Relaxed structures from a DFT study of interstitial Si in AlAs (F-43m)

They can include metastable forms and reference structures, such as a clean host or a free molecule. Learned potentials proposed many of the starting structures, and made any amorphous part.

A periodic cell (Al27As27Si, charge +2), relaxed in r2SCAN:
55
Lattice="-8.5181 0 8.5181 0 8.5181 8.5181 -8.5181 8.5181 0" pbc="T T T"
Si -1.306 1.398 1.404
Al -5.649 2.861 2.866
Al -8.438 5.659 2.865
Al -5.618 8.485 2.868
As -4.216 4.263 4.265
As -7.048 7.096 4.267
As -9.893 9.938 4.271
Al -8.439 2.865 5.656
Al -11.281 5.683 5.678
Al -5.63 5.678 5.676
Al -14.139 8.549 5.668
Al -8.444 8.495 5.698
Al -11.335 11.384 5.7
As -7.046 4.269 7.089
As -9.897 7.105 7.103
As -4.218 7.095 7.093
As -12.722 9.935 7.105
As -7.048 9.952 7.1
As -9.877 12.779 7.098
Al -5.615 2.868 8.482
Al -14.138 5.673 8.548
Al -8.444 5.693 8.492
Al -11.302 8.526 8.526
Al -5.644 8.495 8.496
Al -8.473 11.354 8.523
Al -11.336 14.177 8.485
As -9.88 4.264 9.943
As -12.723 7.103 9.932
As -7.056 7.105 9.939
As -15.568 9.93 9.923
As -9.889 9.945 9.936
As -4.224 9.934 9.948
As -12.73 12.777 9.94
As -7.049 12.776 9.93
As -9.884 15.607 9.933
Al -8.477 8.525 11.346
Al -11.306 11.354 11.347
Al -14.143 14.209 11.327
Al -11.334 5.689 11.387
Al -11.39 16.96 11.435
Al -16.893 11.454 11.468
As -9.882 7.104 12.771
As -7.058 9.933 12.768
As -12.73 9.95 12.774
As -15.508 12.835 12.823
As -9.898 12.778 12.772
As -12.764 15.581 12.816
Al -11.336 8.487 14.181
Al -14.141 11.334 14.204
Al -17.011 14.198 14.19
As -9.87 9.927 15.607
As -12.757 12.822 15.58
As -15.497 15.56 15.553
Al -16.882 16.914 16.922
Al -11.396 11.429 16.96

A periodic cell (Al27As27Si, charge +4), relaxed in r2SCAN:
55
Lattice="-8.5181 0 8.5181 0 8.5181 8.5181 -8.5181 8.5181 0" pbc="T T T"
Al -5.716 2.901 2.925
Al -8.384 5.578 2.935
Al -11.291 8.571 2.992
As -4.183 4.243 4.263
As -7.054 7.125 4.266
As -9.838 9.974 4.289
Al -8.407 2.91 5.604
Al -5.72 5.575 5.598
Al -11.302 5.708 5.697
Al -8.483 8.507 5.708
Al -14.117 8.557 5.689
Al -11.305 11.336 5.697
As -7.064 4.247 7.13
As -9.887 7.1 7.104
As -4.226 7.091 7.081
As -12.7 9.928 7.108
As -7.067 9.973 7.061
As -9.851 12.753 7.068
Al -8.481 5.7 8.515
Si -16.848 8.521 8.526
Al -11.293 8.506 8.522
Al -5.804 8.523 8.505
Al -2.876 8.504 8.531
Al -14.108 11.347 8.481
Al -8.488 11.325 8.522
Al -11.298 14.048 8.468
Al -11.312 3.001 8.554
Al -14.125 5.685 8.564
As -12.706 7.094 9.939
As -15.556 9.93 9.932
As -9.89 9.928 9.932
As -4.219 9.946 9.933
As -7.059 12.763 9.913
As -9.823 15.661 9.891
As -9.853 4.287 9.967
As -7.063 7.08 9.955
As -12.73 12.775 9.95
Al -14.115 8.47 11.349
Al -8.486 8.515 11.332
Al -11.298 11.333 11.325
Al -11.313 5.678 11.351
Al -16.98 11.383 11.373
Al -14.133 14.211 11.352
As -9.866 7.073 12.749
As -7.069 9.907 12.783
As -12.751 9.969 12.755
As -15.54 12.806 12.772
As -9.937 12.773 12.777
As -12.731 15.616 12.787
Al -11.319 8.479 14.037
Al -14.153 11.376 14.186
Al -16.991 14.194 14.183
As -12.751 12.807 15.592
As -15.562 15.635 15.636
As -9.858 9.872 15.675

A periodic cell (Al27As27Si), relaxed in r2SCAN:
55
Lattice="-8.5181 0 8.5181 0 8.5181 8.5181 -8.5181 8.5181 0" pbc="T T T"
Al -5.64 2.809 2.831
Al -0.193 2.797 2.811
Al -8.295 5.715 2.803
Al -2.887 5.697 2.82
As -4.261 4.259 4.262
As -7.006 7.164 4.287
As -10.018 9.87 4.275
Al -11.141 5.569 5.579
Al -5.882 11.422 5.626
Al -8.329 2.797 5.72
Al -2.877 2.813 5.691
Al -5.631 5.698 5.708
Al -0.224 5.715 5.727
Al -8.521 8.509 5.673
As -9.923 7.075 7.081
As -4.228 7.13 7.136
As -12.796 9.904 7.119
As -7.126 9.921 7.111
As -7.015 4.279 7.165
As -10.027 12.751 7.158
Al -8.514 0.02 8.52
Al -8.522 5.664 8.519
Al -11.339 8.5 8.508
Al -5.698 8.501 8.534
Al -8.517 11.361 8.52
Al -14.158 11.343 8.582
Al -11.342 14.218 8.58
As -10.021 4.279 9.881
As -12.807 7.129 9.91
As -9.908 9.918 9.927
As -4.237 9.899 9.92
As -7.01 12.75 9.886
As -7.119 7.073 9.957
As -15.654 9.981 9.965
As -12.74 12.795 9.999
As -9.861 15.6 9.966
Al -14.178 8.585 11.345
Al -11.359 16.961 11.34
Al -8.515 8.509 11.37
Al -11.139 11.422 11.413
Al -5.919 5.571 11.466
As -9.54 12.766 12.745
Si -12.78 12.866 12.736
As -10.028 7.165 12.755
As -7.02 9.87 12.77
As -12.778 10.03 12.772
As -16.021 12.758 12.827
As -12.775 15.557 12.778
Al -11.379 8.588 14.213
Al -14.191 16.961 14.222
As -9.902 9.979 15.598
As -12.807 12.797 15.551
As -15.685 15.595 15.596
Al -11.397 11.347 16.979
Al -14.202 14.213 16.984

A periodic cell (Al27As27Si, atomic moments summing to 0.8 μB), relaxed in r2SCAN:
55
Lattice="-8.5181 0 8.5181 0 8.5181 8.5181 -8.5181 8.5181 0" pbc="T T T"
Al -2.835 2.822 0.073
Al -5.698 5.698 0.09
Al -0.066 2.822 2.842
Al -8.436 5.7 2.824
Al -5.667 2.814 2.856
Al -2.853 5.707 2.857
As -4.26 4.261 4.261
As -7.071 7.15 4.255
As -9.968 9.897 4.254
Al -8.455 2.822 5.683
Al -2.853 2.818 5.669
Al -5.666 5.706 5.667
Al -0.079 5.699 5.702
Al -8.527 8.511 5.676
Al -11.294 5.6 5.754
Al -5.768 11.41 5.782
As -7.091 4.292 7.088
As -9.931 7.093 7.106
As -4.254 7.151 7.073
As -12.786 9.893 7.07
As -7.126 9.91 7.126
As -9.95 12.748 7.088
Al -5.683 2.82 8.448
Al -2.818 5.7 8.438
Al -8.518 0.01 8.52
Al -8.518 5.672 8.522
Al -11.362 8.509 8.513
Al -5.676 8.509 8.529
Al -8.518 11.364 8.519
As -12.752 12.78 9.774
As -7.101 7.087 9.938
As -9.907 9.906 9.912
As -15.631 9.98 9.925
As -9.917 15.594 9.921
As -9.948 4.292 9.954
As -12.784 7.151 9.969
As -4.251 9.892 9.97
As -7.089 12.745 9.954
Al -5.742 5.593 11.293
Al -11.259 11.408 11.256
Al -8.508 8.506 11.366
Al -14.205 8.589 11.353
Al -11.349 16.963 11.356
As -9.964 7.149 12.787
As -7.071 9.893 12.789
As -12.78 10.01 12.774
Si -12.774 12.731 12.766
As -15.771 12.78 12.808
As -9.787 12.787 12.753
As -12.774 15.54 12.781
Al -11.352 8.59 14.203
Al -14.203 16.961 14.207
As -9.927 9.979 15.632
As -15.635 15.593 15.642
As -12.8 12.786 15.78

A periodic cell (Al27As27Si, charge -2), relaxed in r2SCAN:
55
Lattice="-8.5181 0 8.5181 0 8.5181 8.5181 -8.5181 8.5181 0" pbc="T T T"
Al -0.062 0.171 0.153
Al -2.812 5.627 2.818
Al -0.333 3.3 3.317
As -4.258 4.226 4.229
As -7.042 7.077 4.213
As -9.985 9.874 4.229
Al -8.516 8.463 5.618
Al -11.313 11.333 5.625
Al -5.675 5.645 5.665
Al -2.833 8.521 5.686
Al -0.186 6.018 6.019
As -9.925 6.992 7.009
As -12.663 9.862 6.954
As -7.106 9.914 6.986
As -7.044 4.197 7.091
As -4.248 7.075 7.085
As -9.986 12.787 7.127
Al -11.31 8.434 8.439
Al -14.018 11.262 8.404
Al -8.501 11.332 8.441
Al -2.949 11.367 8.443
Al -8.522 5.594 8.489
Al -5.735 8.458 8.465
Al -11.338 14.198 8.541
Si -15.203 9.655 9.658
As -10.005 4.219 9.89
As -12.665 6.96 9.862
As -7.107 6.987 9.922
As -9.886 9.867 9.863
As -4.321 9.903 9.887
As -12.677 12.748 9.873
As -7.107 12.765 9.888
As -9.957 15.644 9.958
As -15.21 11.304 11.248
Al -14.025 8.391 11.281
Al -8.507 8.445 11.332
Al -11.301 11.286 11.289
Al -5.704 11.332 11.323
Al -14.421 13.792 11.309
Al -8.506 14.196 11.331
Al -2.949 8.458 11.353
As -12.666 9.854 12.745
As -9.914 12.742 12.732
As -12.913 15.464 12.661
As -9.99 7.127 12.779
As -7.108 9.899 12.752
As -15.869 13.212 13.248
Al -14.411 11.293 13.778
Al -11.424 14.134 14.119
Al -8.508 11.337 14.19
Al -14.195 16.968 14.153
As -12.909 12.691 15.45
As -9.965 9.959 15.623
As -15.622 15.814 15.798
Al -14.196 14.164 16.956

A periodic cell (Al27As27Si, charge -1, atomic moments summing to 0.4 μB), relaxed in r2SCAN:
55
Lattice="-8.5181 0 8.5181 0 8.5181 8.5181 -8.5181 8.5181 0" pbc="T T T"
Al -5.604 8.456 2.875
Al -0.255 3.072 3.091
As -4.273 4.264 4.223
As -7.093 7.073 4.242
As -10.017 9.899 4.255
Al -2.831 2.85 5.627
Al -8.527 8.502 5.627
Al -8.514 2.824 5.691
Al -5.686 5.662 5.675
Al -2.772 8.472 5.729
Al -0.1 5.838 5.805
As -9.937 7.053 7.047
As -12.693 9.929 6.989
As -7.114 9.94 7.012
As -7.072 4.229 7.102
As -4.255 7.075 7.1
As -9.976 12.798 7.096
Al -14.111 11.277 8.438
Al -8.518 5.648 8.489
Al -11.338 8.493 8.455
Al -5.713 8.511 8.461
Al -8.516 11.355 8.454
Al -2.916 11.365 8.465
Al -11.393 14.152 8.549
Al -0.124 8.457 8.551
Si -15.275 9.49 9.458
As -9.995 4.263 9.888
As -12.742 7.059 9.878
As -7.11 7.08 9.9
As -9.916 9.922 9.878
As -4.311 9.937 9.903
As -12.782 12.728 9.938
As -7.118 12.784 9.897
As -10.009 15.578 9.975
Al -5.742 5.613 11.341
Al -11.37 5.675 11.319
Al -8.522 8.503 11.329
Al -2.92 8.505 11.341
As -15.115 10.857 11.322
Al -11.324 11.307 11.342
Al -5.712 11.361 11.332
Al -8.524 14.182 11.353
As -9.962 7.105 12.746
As -12.826 15.583 12.745
As -12.609 9.84 12.821
As -7.115 9.93 12.76
As -9.93 12.753 12.771
As -15.74 13.054 12.953
Al -14.295 11.283 13.932
Al -5.686 8.514 14.182
Al -11.397 14.159 14.168
As -12.87 12.72 15.508
As -9.945 9.946 15.647
As -15.637 15.678 15.652
Al -14.203 14.181 16.975

A periodic cell (Al27As27Si, charge +1, atomic moments summing to 0.4 μB), relaxed in r2SCAN:
55
Lattice="-8.5181 0 8.5181 0 8.5181 8.5181 -8.5181 8.5181 0" pbc="T T T"
Al -5.698 5.696 0.002
Al -5.654 2.821 2.844
Al -0.098 2.807 2.821
Al -8.403 5.698 2.821
Al -2.866 5.69 2.836
As -4.26 4.26 4.262
As -7.056 7.131 4.28
As -9.981 9.903 4.269
Al -8.42 2.806 5.707
Al -2.865 2.823 5.68
Al -11.214 5.665 5.708
Al -5.652 5.689 5.691
Al -0.114 5.699 5.709
Al -8.521 8.517 5.665
Al -5.808 11.336 5.71
As -7.057 4.276 7.128
As -9.907 7.116 7.119
As -4.247 7.119 7.114
As -12.788 9.915 7.104
As -7.135 9.912 7.129
As -9.983 12.757 7.115
Al -8.517 0.005 8.521
Al -8.521 5.656 8.519
Al -11.364 8.511 8.515
Al -5.672 8.515 8.523
Al -14.193 11.331 8.536
Al -2.843 11.335 8.511
Al -8.517 11.375 8.518
Al -11.33 14.219 8.524
As -9.977 4.277 9.918
As -12.789 7.117 9.929
As -7.135 7.119 9.914
As -9.898 9.908 9.904
As -4.249 9.914 9.939
As -15.639 9.956 9.95
As -12.748 12.784 9.944
As -7.055 12.756 9.928
As -9.892 15.6 9.948
Al -5.839 5.674 11.332
Al -14.203 8.541 11.343
Al -11.214 11.329 11.332
Al -11.337 16.995 11.332
Al -8.516 8.516 11.377
Si -12.785 12.867 12.742
As -9.979 7.132 12.763
As -7.057 9.9 12.774
As -12.778 9.98 12.775
As -15.8 12.769 12.803
As -9.758 12.77 12.763
As -12.774 15.585 12.779
Al -11.352 8.546 14.217
Al -14.214 16.993 14.23
As -9.916 9.957 15.614
As -12.799 12.784 15.614
As -15.657 15.598 15.617

A periodic cell (Al27As27Si, charge +3, atomic moments summing to 0.4 μB), relaxed in r2SCAN:
55
Lattice="-8.5181 0 8.5181 0 8.5181 8.5181 -8.5181 8.5181 0" pbc="T T T"
Al -5.712 2.898 2.926
Al -8.392 5.6 2.905
Al -11.308 8.545 2.972
As -4.187 4.253 4.263
As -7.051 7.124 4.261
As -9.857 9.963 4.28
Al -8.37 2.89 5.608
Al -5.702 5.59 5.607
Al -11.296 5.691 5.694
Al -8.48 8.51 5.699
Al -14.121 8.552 5.689
Al -11.304 11.347 5.69
As -7.047 4.261 7.12
As -9.886 7.1 7.102
As -4.239 7.076 7.08
As -12.701 9.935 7.104
As -7.067 9.967 7.07
As -9.861 12.761 7.08
Al -11.309 2.946 8.546
Al -8.476 5.692 8.511
Si -16.875 8.529 8.507
Al -11.293 8.511 8.52
Al -5.781 8.523 8.518
Al -2.869 8.515 8.526
Al -8.48 11.338 8.525
Al -14.119 11.35 8.481
Al -11.312 14.06 8.492
Al -14.124 5.683 8.554
As -12.707 7.097 9.938
As -15.564 9.931 9.92
As -9.886 9.933 9.933
As -7.051 12.772 9.916
As -9.835 15.644 9.912
As -9.866 4.281 9.952
As -7.067 7.08 9.957
As -4.238 9.952 9.959
As -12.738 12.761 9.959
Al -14.121 8.48 11.348
Al -8.477 8.521 11.341
Al -11.289 11.341 11.341
Al -11.31 5.677 11.351
Al -16.994 11.375 11.365
Al -14.141 14.205 11.361
As -9.871 7.083 12.752
As -7.047 9.912 12.774
As -12.746 9.966 12.758
As -15.554 12.792 12.774
As -9.907 12.774 12.78
As -12.738 15.607 12.8
Al -11.317 8.489 14.068
Al -14.151 11.373 14.192
Al -16.995 14.197 14.186
As -9.847 9.912 15.632
As -12.741 12.796 15.601
As -15.561 15.639 15.63

A periodic cell (Al27As27Si, charge +1, atomic moments summing to 0.3 μB), relaxed in r2SCAN:
55
Lattice="-8.5181 0 8.5181 0 8.5181 8.5181 -8.5181 8.5181 0" pbc="T T T"
Al -0.043 2.826 2.812
Al -5.71 2.864 2.862
Al -2.889 5.668 2.863
Al -5.712 8.507 2.863
As -4.28 4.24 4.287
As -7.122 7.079 4.277
As -9.953 9.918 4.253
Al -5.706 5.657 5.688
Al -8.53 8.503 5.682
Al -2.881 8.497 5.712
Al -11.404 11.296 5.678
Al -5.674 11.345 5.709
Al -8.603 14.13 5.752
As -7.119 4.24 7.113
As -4.265 7.041 7.119
As -9.964 7.105 7.116
As -12.825 9.879 7.092
As -7.105 9.915 7.112
As -9.952 12.658 7.106
Al -5.726 2.78 8.493
Al -8.568 5.607 8.507
Al -5.619 8.533 8.507
Al -2.859 11.355 8.522
Al -11.315 14.097 8.471
Al -8.56 17.014 8.548
Al -11.396 8.502 8.552
Al -8.525 11.296 8.563
Al -5.714 14.187 8.558
As -7.145 7.115 9.908
As -15.648 9.919 9.949
As -12.703 12.621 9.858
As -9.964 15.561 9.936
As -9.982 4.26 9.956
As -12.813 7.092 9.963
As -9.938 9.877 9.984
As -4.285 9.976 9.957
As -7.136 12.761 9.952
Al -4.831 6.301 10.494
Al -2.833 8.534 11.292
Al -11.34 11.301 11.405
Al -8.536 14.177 11.381
Al -8.553 8.501 11.481
Si -6.713 6.522 12.381
As -10.001 7.054 12.833
As -12.803 9.922 12.8
As -7.127 9.981 12.803
As -15.684 12.731 12.825
As -9.958 12.758 12.797
As -12.755 15.642 12.814
Al -5.803 8.499 14.226
Al -8.56 11.349 14.236
Al -11.357 14.129 14.238
As -9.972 9.921 15.64
As -12.812 12.778 15.645
As -15.681 15.572 15.668

A periodic cell (Al27As27Si), relaxed in r2SCAN:
55
Lattice="-8.5181 0 8.5181 0 8.5181 8.5181 -8.5181 8.5181 0" pbc="T T T"
Al -2.596 2.634 0.062
Si -0.658 1.769 1.619
Al -5.641 2.825 2.838
Al -11.228 8.605 2.827
Al -2.847 5.644 2.887
Al -8.75 11.602 3.46
As -7.136 7.177 4.218
As -4.276 4.259 4.303
As -10.106 9.947 4.598
Al -5.705 5.746 5.632
Al -11.306 5.64 5.685
Al -8.504 8.52 5.763
Al -11.465 11.408 5.871
As -7.119 4.297 7.019
As -9.912 7.063 7.141
As -4.243 7.124 7.054
As -7.051 9.953 7.121
As -9.902 12.813 7.124
As -12.809 9.898 7.169
Al -5.658 2.927 8.405
Al -14.084 5.589 8.5
Al -8.447 5.684 8.535
Al -2.814 5.727 8.501
Al -11.331 8.495 8.543
Al -5.625 8.529 8.522
Al -8.485 11.367 8.528
As -15.46 9.79 9.546
As -12.748 7.061 9.95
As -7.037 7.104 9.933
As -9.905 9.935 9.93
As -12.759 12.802 9.887
As -7.045 12.774 9.939
As -9.86 15.654 9.883
As -9.859 4.308 10.001
As -4.224 9.931 9.954
Al -14.222 8.532 11.276
Al -8.482 8.506 11.338
Al -11.346 11.367 11.308
Al -14.114 14.229 11.341
Al -8.487 14.209 11.311
As -9.887 7.055 12.74
As -12.79 9.939 12.697
As -9.911 12.787 12.713
As -7.04 9.904 12.752
As -12.66 15.623 12.751
As -15.437 12.81 12.854
Al -11.363 8.481 14.066
Al -8.485 11.343 14.094
Al -16.987 14.154 14.166
Al -14.127 16.996 14.164
Al -14.073 11.328 14.263
As -9.879 9.85 15.405
As -15.485 15.468 15.519
As -12.585 12.671 15.691
Al -8.44 8.382 16.764

A periodic cell (Al27As27Si), relaxed in r2SCAN:
55
Lattice="-8.5181 0 8.5181 0 8.5181 8.5181 -8.5181 8.5181 0" pbc="T T T"
Al -2.819 2.842 0.092
Al -5.71 5.738 0.083
Al -5.725 2.867 2.857
Al -8.56 5.71 2.865
Al -2.853 5.671 2.876
Al -5.782 8.581 2.918
Al -8.495 11.163 2.985
As -4.307 4.282 4.284
As -7.178 7.12 4.321
As -10.082 9.874 4.324
Si -6.769 10.449 4.958
Al -5.693 0.031 5.716
Al -2.91 2.846 5.706
Al -8.521 2.874 5.705
Al -11.397 5.665 5.747
Al -5.731 5.696 5.695
Al -0.033 5.735 5.756
Al -8.705 8.428 5.769
As -7.117 4.285 7.147
As -4.307 7.163 7.069
As -9.995 12.819 7.093
As -10.008 7.011 7.22
As -12.787 9.938 7.152
As -7.337 9.867 7.193
Al -5.686 2.855 8.53
Al -2.878 5.742 8.494
Al -5.728 8.536 8.518
Al -0.038 8.535 8.528
Al -8.585 11.432 8.535
Al -8.526 5.644 8.635
Al -11.378 8.511 8.587
As -15.631 9.941 9.907
As -9.869 9.927 9.924
As -4.322 9.958 9.944
As -12.738 12.785 9.909
As -12.814 7.14 10.038
As -7.049 7.07 9.998
As -7.147 12.818 9.962
As -9.983 15.649 9.95
As -9.899 4.195 10.085
Al -11.237 11.404 11.283
Al -8.483 8.513 11.38
Al -2.932 8.517 11.362
Al -14.076 14.165 11.407
As -12.621 9.966 12.622
As -9.945 7.121 12.794
As -7.112 9.96 12.813
As -9.948 12.814 12.816
As -15.683 12.874 12.756
As -12.785 15.644 12.845
Al -13.454 12.063 13.638
Al -11.348 8.563 14.217
As -9.954 9.983 15.641
As -15.628 15.646 15.658
As -12.757 12.835 15.788

A periodic cell (Al27As27Si, atomic moments summing to 0.8 μB), relaxed in r2SCAN:
55
Lattice="-8.5181 0 8.5181 0 8.5181 8.5181 -8.5181 8.5181 0" pbc="T T T"
Si -1.114 1.419 1.552
Al -5.609 2.829 2.843
As -7.099 7.101 4.234
As -4.217 4.282 4.258
As -9.934 9.973 4.333
Al -11.303 5.651 5.703
Al -5.656 5.694 5.655
Al -14.138 8.521 5.668
Al -8.48 8.53 5.685
Al -11.354 11.377 5.725
As -7.096 4.29 7.061
As -9.912 7.128 7.085
As -4.214 7.086 7.084
As -7.03 9.933 7.095
As -12.76 9.954 7.109
As -9.871 12.768 7.082
Al -8.483 16.905 8.425
Al -5.675 2.866 8.458
Al -14.107 5.642 8.525
Al -8.459 5.758 8.496
Al -11.324 8.541 8.512
Al -5.607 8.513 8.518
Al -8.459 11.347 8.508
Al -11.35 14.112 8.48
Al -11.179 2.804 8.582
As -12.761 7.138 9.929
As -7.029 7.121 9.939
As -9.893 9.946 9.93
As -15.588 9.963 9.888
As -12.776 12.75 9.924
As -7.024 12.753 9.928
As -9.912 15.469 9.902
As -9.882 4.45 9.959
As -4.197 9.915 9.964
Al -14.204 8.517 11.344
Al -8.466 8.529 11.347
Al -11.337 11.344 11.342
Al -8.47 14.13 11.346
Al -14.138 14.208 11.347
Al -11.344 5.76 11.376
Al -11.294 16.946 11.377
Al -8.48 3.021 11.46
As -9.875 7.115 12.777
As -12.766 9.931 12.758
As -7.033 9.936 12.758
As -15.5 12.819 12.839
As -9.919 12.763 12.763
As -12.726 15.589 12.806
Al -8.466 11.349 14.139
Al -11.328 8.503 14.158
Al -14.102 11.352 14.239
Al -16.992 14.207 14.198
As -9.861 9.907 15.516
As -15.506 15.57 15.591
As -12.653 12.731 15.678

A periodic cell (Al27As27Si, charge -1, atomic moments summing to 0.4 μB), relaxed in r2SCAN:
55
Lattice="-8.5181 0 8.5181 0 8.5181 8.5181 -8.5181 8.5181 0" pbc="T T T"
Al -2.926 5.658 2.836
Al -5.685 8.503 2.832
Al -2.902 0.026 2.879
Al -0.044 2.844 2.865
Al -8.557 5.759 2.88
As -4.308 4.255 4.304
As -7.129 7.143 4.3
As -9.971 9.941 4.298
Al -5.707 0.019 5.711
Al -8.551 2.849 5.713
Al -11.402 5.686 5.727
Al -5.723 5.694 5.709
Al -0.073 5.721 5.656
Al -2.899 8.539 5.662
Al -11.395 11.348 5.721
Al -5.737 11.387 5.671
Al -8.581 8.508 5.754
As -7.073 9.963 7.034
As -7.111 4.252 7.137
As -10.025 7.053 7.137
As -4.302 7.133 7.116
As -9.998 12.848 7.093
As -12.786 9.927 7.154
Al -8.393 11.572 8.4
Al -8.553 5.668 8.541
Al -2.878 5.732 8.54
Al -5.764 8.518 8.542
Al -0.035 8.546 8.52
Al -2.904 11.37 8.529
Al -5.775 14.154 8.519
Al -11.404 8.493 8.631
Al -14.202 11.346 8.56
As -9.106 9.508 9.122
As -12.9 6.991 9.904
As -4.321 9.946 9.948
As -9.989 4.253 9.955
As -7.099 7.032 9.994
As -15.651 9.946 9.966
As -12.792 12.813 9.951
As -7.147 12.833 10.014
As -9.982 15.675 9.961
Si -10.824 9.544 10.744
Al -8.526 8.568 11.334
Al -5.725 11.362 11.384
Al -14.212 14.18 11.376
Al -11.491 11.569 11.589
As -10.006 7.113 12.74
As -12.903 9.96 12.839
As -7.141 9.959 12.805
As -15.675 12.812 12.786
As -12.821 15.62 12.812
As -9.925 12.875 12.859
As -10 9.953 15.624
As -12.845 12.782 15.619
As -15.673 15.627 15.612

A periodic cell (Al27As27Si, charge -1, atomic moments summing to 0.4 μB), relaxed in r2SCAN:
55
Lattice="-8.5181 0 8.5181 0 8.5181 8.5181 -8.5181 8.5181 0" pbc="T T T"
Al -0.08 0.09 0.142
Al -5.679 5.705 0.055
Si -2.052 1.028 2.118
Al -8.507 5.622 2.906
Al -2.841 5.738 2.903
Al -5.685 8.555 2.895
Al -5.734 2.924 2.965
As -4.266 4.309 4.32
As -7.128 7.119 4.282
As -9.91 10.051 4.357
Al -8.533 2.87 5.738
Al -2.877 2.867 5.73
Al -11.385 5.704 5.739
Al -5.701 5.713 5.708
Al -8.485 8.55 5.744
Al -14.237 8.536 5.763
Al -5.667 11.346 5.822
Al -8.5 14.213 5.783
As -9.949 7.144 7.128
As -4.214 7.073 7.064
As -9.914 12.715 7.128
As -7.114 4.307 7.154
As -12.804 9.973 7.156
As -6.978 9.828 7.257
Al -11.401 14.118 8.501
Al -11.255 2.898 8.633
Al -8.529 5.753 8.572
Al -11.368 8.55 8.564
Al -8.473 11.303 8.552
Al -14.215 11.382 8.582
Al -5.465 8.292 8.777
As -9.83 15.371 9.84
As -9.898 4.373 10.024
As -12.786 7.139 9.997
As -15.617 9.994 10.021
As -9.949 9.961 9.994
As -4.343 10.184 9.988
As -12.809 12.789 10.006
As -7.098 12.775 9.98
As -7.158 7.094 10.059
Al -3.605 7.627 10.628
Al -8.548 8.54 11.426
Al -11.38 11.372 11.405
Al -17.008 11.453 11.457
Al -14.221 14.211 11.463
As -12.79 9.969 12.846
As -7.123 9.968 12.847
As -9.968 12.796 12.84
As -9.925 7.116 12.859
As -15.587 12.793 12.915
As -12.836 15.626 12.906
Al -11.349 8.545 14.227
As -9.945 9.972 15.65
As -12.738 12.799 15.716
As -15.647 15.687 15.735

A periodic cell (Al27As27Si, charge -2), relaxed in r2SCAN:
55
Lattice="-8.5181 0 8.5181 0 8.5181 8.5181 -8.5181 8.5181 0" pbc="T T T"
Al -2.83 2.831 0.014
Al -5.693 2.813 2.892
Al -2.856 5.661 2.855
Al -5.76 8.429 2.884
Al -11.35 8.498 2.862
As -9.774 9.943 4.09
As -4.26 4.272 4.261
As -7.121 6.983 4.348
Al -2.58 2.924 5.418
Al -8.554 2.835 5.74
Al -5.703 5.636 5.724
Al -11.393 5.726 5.715
Al -8.551 8.493 5.67
Al -2.856 8.517 5.705
Al -5.694 11.347 5.665
Al -8.517 14.19 5.705
Al -14.243 8.648 5.966
As -12.45 10.1 6.756
As -7.163 4.315 7.135
As -4.287 7.09 7.122
As -7.129 9.942 7.091
As -9.936 12.794 7.09
As -10.051 7.211 7.15
Al -5.346 3.102 8.177
Al -8.578 5.789 8.503
Al -5.698 8.543 8.53
Al -8.579 11.327 8.525
Al -11.4 14.157 8.535
Al -11.693 8.661 8.58
Al -5.718 14.128 8.562
Al -8.544 16.96 8.617
As -14.404 9.498 8.76
As -9.965 4.334 9.91
As -12.809 6.988 10.009
As -7.134 7.157 9.966
As -10.034 9.937 9.952
As -4.26 9.943 9.963
As -7.147 12.711 9.977
As -12.807 12.833 9.991
As -10.026 15.509 9.952
Si -16.081 9.606 10.427
Al -8.425 3.048 11.266
Al -5.666 5.786 11.402
Al -8.571 8.559 11.401
Al -11.419 11.352 11.39
Al -8.565 14.156 11.4
As -9.959 7.088 12.802
As -12.821 9.89 12.782
As -9.998 12.767 12.837
As -15.583 12.859 12.803
As -7.121 9.939 12.861
As -12.827 15.722 12.875
As -12.795 12.754 15.631
As -9.936 9.89 15.672
As -15.67 15.53 15.657

A periodic cell (Al27As27Si, charge -2), relaxed in r2SCAN:
55
Lattice="-8.5181 0 8.5181 0 8.5181 8.5181 -8.5181 8.5181 0" pbc="T T T"
Al -0.14 0.182 0.134
As -4.22 4.235 4.221
As -7.07 7.076 4.194
As -9.927 9.905 4.225
Al -5.643 0.244 5.645
Al -8.507 2.907 5.626
Al -5.626 5.682 5.63
Al -8.505 8.476 5.633
Al -11.306 11.337 5.65
As -9.899 12.711 7.023
As -7.068 4.292 7.069
As -9.94 7.076 7.07
As -4.192 7.078 7.074
As -7.068 9.864 7.071
As -12.713 10.022 7.111
As -8.017 15.143 8.009
Al -5.625 2.907 8.51
Al -8.506 5.679 8.511
Al -11.359 8.497 8.492
Al -5.631 8.477 8.51
Al -8.482 11.319 8.481
Al -11.231 14.189 8.485
As -9.907 4.217 9.913
As -12.767 7.048 9.876
As -7.068 7.077 9.947
As -9.909 9.908 9.91
As -4.219 9.903 9.932
As -15.542 9.966 9.894
As -7.016 12.706 9.892
As -12.727 12.817 9.933
As -10.035 15.649 10.041
Al -8.477 14.186 11.229
Al -11.325 5.664 11.322
Al -14.157 8.484 11.292
Al -17.001 11.283 11.314
Al -11.326 11.344 11.326
Al -5.646 11.338 11.305
Al -8.492 8.499 11.362
Al -14.194 14.157 11.414
Al -11.417 16.993 11.428
As -12.735 9.897 12.735
As -7.109 10.024 12.714
As -15.629 12.647 12.725
As -9.927 12.816 12.722
As -9.883 7.05 12.764
As -12.801 15.607 12.808
Al -11.292 8.487 14.159
Al -14.162 11.301 14.168
Al -16.91 14.201 14.194
Al -11.399 14.153 14.193
Si -14.794 15.194 14.783
As -9.897 9.971 15.543
As -12.711 12.644 15.629
Al -14.196 14.2 16.896
Al -11.309 11.286 17.008
